Monoclinic InBNP from first principles

This crystal was built from GaBNP (C2/m; itself made from BN by substitution) by replacing Ga by In.

The geometry is from r2SCAN+rVV10 (VASP, 520 eV cutoff) under symmetry constraints. Single-point runs followed with the hybrid HSE06 (VASP) and MGGAC (VASP). Values from rev-vdW-DF2 (VASP) follow a separate relaxation.

Computing times, on virtual CPUs of a shared Intel Xeon server
Method | k-points | One run
r2SCAN+rVV10 (VASP) | 8×5×8 | 4.4 min on 2 CPUs
rev-vdW-DF2 (VASP) | 8×5×8 | 3.3 min on 1 CPU
r2SCAN (VASP) | 8×5×8 | 5.2 min on 2 CPUs
MGGAC (VASP) | 8×5×8 | 4.9 min on 1 CPU
HSE03 (VASP) | 5×3×5 | 6.5 min on 16 CPUs
HSE06 (VASP) | 5×3×5 | 9.2 min on 16 CPUs
One run is the wall time to compute the 8-atom cell from scratch, at fixed geometry with those k-points, plus any analysis of its bands, orbitals and charges, which differs between methods. Semilocal runs correct the energies, forces and stresses of HSE03 (VASP) and HSE06 (VASP) for a coarse k-mesh, and a single run's time leaves them out.

The formation energy's elemental references include orthorhombic P. MGGAC is a meta-GGA whose exchange comes from a model hole and depends on the kinetic energy density alone. The HSE06 k-mesh is coarse, which can put its gap about 0.05 eV off.

{"space_group": "C2/m (No. 12)", "abc_angstrom": [13.445, 3.371, 5.986], "angles": [90, 114.88, 90], "sites": [["B", "4i", 0.3687, 0, 0.2733], ["N", "4i", 0.3368, 0, 0.467], ["P", "4i", 0.0964, 0, 0.8514], ["In", "4i", 0.1321, 0, 0.3001]]}

B has 1 N at 1.40 and 2 P at 1.98 Å.

At 0 K, rev-vdW-DF2 finds no imaginary vibration at the zone centre.

Property | r2SCAN+rVV10 | HSE06 | rev-vdW-DF2 | MGGAC
Band gap (eV) | 1.19 | 1.83 | 0.91 | 1.59
Formation energy (eV/atom) | −0.236 | n/a | −0.127 | n/a
Volume per atom (Å³) | 15.38 | n/a | 15.59 | n/a
Bulk modulus (GPa) | 104 | n/a | 92 | n/a
Harmonic-mean electron mass (m_e) | 0.488 | 0.530 | 0.448 | n/a
Harmonic-mean hole mass (m_e) | 0.42 | 0.43 | 0.39 | 0.46
Shear modulus (GPa) | 40 | n/a | 36 | n/a

In r2SCAN+rVV10 the gap is indirect; the valence edge is mainly N p and P p. Local-orbital vdW-DF2 in the program SIESTA disagrees on the volume per atom, giving 17.41 Å³.